Relaxed structures: CuAuCdSiTe4

In CuAuCdSiTe4, every Si atom was replaced by Ge or Sn. Each began in the structure of CuAuCdSiTe4, and the atoms and the lattice relaxed within its symmetry.

CuAuCdSiTe4 (I-4), relaxed in LDA (GPAW):
{"group": "I-4", "cell": {"a": 6.109, "c": 11.852}, "sites": [["Au", "2d", 0, 0.5, 0.75], ["Cd", "2a", 0, 0, 0], ["Cu", "2c", 0, 0.5, 0.25], ["Si", "2b", 0, 0, 0.5], ["Te", "8g", 0.2206, 0.7558, 0.3692]]}

CuAuCdSiTe4 (I-4), relaxed in r2SCAN+rVV10 (our DFT code):
{"group": "I-4", "cell": {"a": 6.213, "c": 11.966}, "sites": [["Au", "2d", 0, 0.5, 0.75], ["Cd", "2a", 0, 0, 0], ["Cu", "2c", 0, 0.5, 0.25], ["Si", "2b", 0, 0, 0.5], ["Te", "8g", 0.2181, 0.7592, 0.3701]]}

CuAuCdSiTe4 (I-4), relaxed in SCAN+rVV10 (VASP):
{"group": "I-4", "cell": {"a": 6.174, "c": 11.889}, "sites": [["Au", "2d", 0, 0.5, 0.75], ["Cd", "2a", 0, 0, 0], ["Cu", "2c", 0, 0.5, 0.25], ["Si", "2b", 0, 0, 0.5], ["Te", "8g", 0.2206, 0.7604, 0.3681]]}

CuAuCdSiTe4 (I-4), relaxed in revPBE0 (our DFT code):
{"group": "I-4", "cell": {"a": 6.277, "c": 12.198}, "sites": [["Au", "2d", 0, 0.5, 0.75], ["Cd", "2a", 0, 0, 0], ["Cu", "2c", 0, 0.5, 0.25], ["Si", "2b", 0, 0, 0.5], ["Te", "8g", 0.2178, 0.7634, 0.3724]]}

CuAuCdGeTe4 (I-4), relaxed in PBEsol (our DFT code):
{"group": "I-4", "cell": {"a": 6.234, "c": 12.082}, "sites": [["Au", "2d", 0, 0.5, 0.75], ["Cd", "2a", 0, 0, 0], ["Cu", "2c", 0, 0.5, 0.25], ["Ge", "2b", 0, 0, 0.5], ["Te", "8g", 0.2263, 0.7515, 0.3659]]}

CuAuCdGeTe4 (I-4), relaxed in LDA (GPAW):
{"group": "I-4", "cell": {"a": 6.149, "c": 11.96}, "sites": [["Au", "2d", 0, 0.5, 0.75], ["Cd", "2a", 0, 0, 0], ["Cu", "2c", 0, 0.5, 0.25], ["Ge", "2b", 0, 0, 0.5], ["Te", "8g", 0.2269, 0.7498, 0.3662]]}

CuAuCdGeTe4 (I-4), relaxed in r2SCAN+rVV10 (our DFT code):
{"group": "I-4", "cell": {"a": 6.252, "c": 12.094}, "sites": [["Au", "2d", 0, 0.5, 0.75], ["Cd", "2a", 0, 0, 0], ["Cu", "2c", 0, 0.5, 0.25], ["Ge", "2b", 0, 0, 0.5], ["Te", "8g", 0.2244, 0.7532, 0.367]]}

CuAuCdGeTe4 (I-4), relaxed in SCAN+rVV10 (VASP):
{"group": "I-4", "cell": {"a": 6.2, "c": 12.075}, "sites": [["Au", "2d", 0, 0.5, 0.75], ["Cd", "2a", 0, 0, 0], ["Cu", "2c", 0, 0.5, 0.25], ["Ge", "2b", 0, 0, 0.5], ["Te", "8g", 0.2274, 0.754, 0.3649]]}

CuAuCdGeTe4 (I-4), relaxed in HSE06 (our DFT code):
{"group": "I-4", "cell": {"a": 6.283, "c": 12.201}, "sites": [["Au", "2d", 0, 0.5, 0.75], ["Cd", "2a", 0, 0, 0], ["Cu", "2c", 0, 0.5, 0.25], ["Ge", "2b", 0, 0, 0.5], ["Te", "8g", 0.2238, 0.7571, 0.3689]]}

CuAuCdGeTe4 (I-4), relaxed in revPBE0 (our DFT code):
{"group": "I-4", "cell": {"a": 6.319, "c": 12.287}, "sites": [["Au", "2d", 0, 0.5, 0.75], ["Cd", "2a", 0, 0, 0], ["Cu", "2c", 0, 0.5, 0.25], ["Ge", "2b", 0, 0, 0.5], ["Te", "8g", 0.2235, 0.758, 0.3695]]}

CuAuCdGeTe4 (I-4), relaxed in optB88-vdW (SIESTA):
{"group": "I-4", "cell": {"a": 6.424, "c": 12.331}, "sites": [["Au", "2d", 0, 0.5, 0.75], ["Cd", "2a", 0, 0, 0], ["Cu", "2c", 0, 0.5, 0.25], ["Ge", "2b", 0, 0, 0.5], ["Te", "8g", 0.2268, 0.7503, 0.3671]]}

CuAuCdSnTe4 (I-4), relaxed in PBEsol (our DFT code):
{"group": "I-4", "cell": {"a": 6.303, "c": 12.428}, "sites": [["Au", "2d", 0, 0.5, 0.75], ["Cd", "2a", 0, 0, 0], ["Cu", "2c", 0, 0.5, 0.25], ["Sn", "2b", 0, 0, 0.5], ["Te", "8g", 0.2382, 0.7396, 0.3614]]}

CuAuCdSnTe4 (I-4), relaxed in LDA (GPAW):
{"group": "I-4", "cell": {"a": 6.218, "c": 12.293}, "sites": [["Au", "2d", 0, 0.5, 0.75], ["Cd", "2a", 0, 0, 0], ["Cu", "2c", 0, 0.5, 0.25], ["Sn", "2b", 0, 0, 0.5], ["Te", "8g", 0.238, 0.2614, 0.1383]]}

CuAuCdSnTe4 (I-4), relaxed in r2SCAN+rVV10 (our DFT code):
{"group": "I-4", "cell": {"a": 6.321, "c": 12.457}, "sites": [["Au", "2d", 0, 0.5, 0.75], ["Cd", "2a", 0, 0, 0], ["Cu", "2c", 0, 0.5, 0.25], ["Sn", "2b", 0, 0, 0.5], ["Te", "8g", 0.2364, 0.741, 0.3626]]}

CuAuCdSnTe4 (I-4), relaxed in SCAN+rVV10 (VASP):
{"group": "I-4", "cell": {"a": 6.276, "c": 12.432}, "sites": [["Au", "2d", 0, 0.5, 0.75], ["Cd", "2a", 0, 0, 0], ["Cu", "2c", 0, 0.5, 0.25], ["Sn", "2b", 0, 0, 0.5], ["Te", "8g", 0.2398, 0.7418, 0.3602]]}

CuAuCdSnTe4 (I-4), relaxed in HSE06 (our DFT code):
{"group": "I-4", "cell": {"a": 6.362, "c": 12.542}, "sites": [["Au", "2d", 0, 0.5, 0.75], ["Cd", "2a", 0, 0, 0], ["Cu", "2c", 0, 0.5, 0.25], ["Sn", "2b", 0, 0, 0.5], ["Te", "8g", 0.2357, 0.7452, 0.3647]]}

CuAuCdSnTe4 (I-4), relaxed in revPBE0 (our DFT code):
{"group": "I-4", "cell": {"a": 6.401, "c": 12.622}, "sites": [["Au", "2d", 0, 0.5, 0.75], ["Cd", "2a", 0, 0, 0], ["Cu", "2c", 0, 0.5, 0.25], ["Sn", "2b", 0, 0, 0.5], ["Te", "8g", 0.2352, 0.7462, 0.3654]]}

CuAuCdSnTe4 (I-4), relaxed in optB88-vdW (SIESTA):
{"group": "I-4", "cell": {"a": 6.494, "c": 12.653}, "sites": [["Au", "2d", 0, 0.5, 0.75], ["Cd", "2a", 0, 0, 0], ["Cu", "2c", 0, 0.5, 0.25], ["Sn", "2b", 0, 0, 0.5], ["Te", "8g", 0.238, 0.7387, 0.3628]]}

CuAuCdGeTe4 (I-4), held on the lattice of CuAuCdSiTe4, relaxed in r2SCAN (our DFT code):
{"group": "I-4", "cell": {"a": 6.244, "c": 12.046}, "sites": [["Au", "2d", 0, 0.5, 0.75], ["Cd", "2a", 0, 0, 0], ["Cu", "2c", 0, 0.5, 0.25], ["Ge", "2b", 0, 0, 0.5], ["Te", "8g", 0.2241, 0.7532, 0.3671]]}

CuAuCdGeTe4 (I-4), held on the lattice of CuAuCdSiTe4, relaxed in PBEsol (our DFT code):
{"group": "I-4", "cell": {"a": 6.19, "c": 11.956}, "sites": [["Au", "2d", 0, 0.5, 0.75], ["Cd", "2a", 0, 0, 0], ["Cu", "2c", 0, 0.5, 0.25], ["Ge", "2b", 0, 0, 0.5], ["Te", "8g", 0.2262, 0.751, 0.366]]}

CuAuCdGeTe4 (I-4), held on the lattice of CuAuCdSiTe4, relaxed in LDA (GPAW):
{"group": "I-4", "cell": {"a": 6.109, "c": 11.851}, "sites": [["Au", "2d", 0, 0.5, 0.75], ["Cd", "2a", 0, 0, 0], ["Cu", "2c", 0, 0.5, 0.25], ["Ge", "2b", 0, 0, 0.5], ["Te", "8g", 0.2268, 0.7493, 0.3663]]}

CuAuCdGeTe4 (I-4), held on the lattice of CuAuCdSiTe4, relaxed in r2SCAN+rVV10 (our DFT code):
{"group": "I-4", "cell": {"a": 6.213, "c": 11.966}, "sites": [["Au", "2d", 0, 0.5, 0.75], ["Cd", "2a", 0, 0, 0], ["Cu", "2c", 0, 0.5, 0.25], ["Ge", "2b", 0, 0, 0.5], ["Te", "8g", 0.2243, 0.7527, 0.367]]}

CuAuCdGeTe4 (I-4), held on the lattice of CuAuCdSiTe4, relaxed in SCAN+rVV10 (VASP):
{"group": "I-4", "cell": {"a": 6.173, "c": 11.891}, "sites": [["Au", "2d", 0, 0.5, 0.75], ["Cd", "2a", 0, 0, 0], ["Cu", "2c", 0, 0.5, 0.25], ["Ge", "2b", 0, 0, 0.5], ["Te", "8g", 0.2272, 0.7533, 0.3648]]}

CuAuCdGeTe4 (I-4), held on the lattice of CuAuCdSiTe4, relaxed in HSE06 (our DFT code):
{"group": "I-4", "cell": {"a": 6.243, "c": 12.111}, "sites": [["Au", "2d", 0, 0.5, 0.75], ["Cd", "2a", 0, 0, 0], ["Cu", "2c", 0, 0.5, 0.25], ["Ge", "2b", 0, 0, 0.5], ["Te", "8g", 0.2238, 0.7563, 0.3688]]}

CuAuCdGeTe4 (I-4), held on the lattice of CuAuCdSiTe4, relaxed in revPBE0 (our DFT code):
{"group": "I-4", "cell": {"a": 6.277, "c": 12.2}, "sites": [["Au", "2d", 0, 0.5, 0.75], ["Cd", "2a", 0, 0, 0], ["Cu", "2c", 0, 0.5, 0.25], ["Ge", "2b", 0, 0, 0.5], ["Te", "8g", 0.2234, 0.7571, 0.3694]]}

CuAuCdGeTe4 (I-4), held on the lattice of CuAuCdSiTe4, relaxed in optB88-vdW (SIESTA):
{"group": "I-4", "cell": {"a": 6.361, "c": 12.248}, "sites": [["Au", "2d", 0, 0.5, 0.75], ["Cd", "2a", 0, 0, 0], ["Cu", "2c", 0, 0.5, 0.25], ["Ge", "2b", 0, 0, 0.5], ["Te", "8g", 0.2263, 0.7503, 0.3672]]}
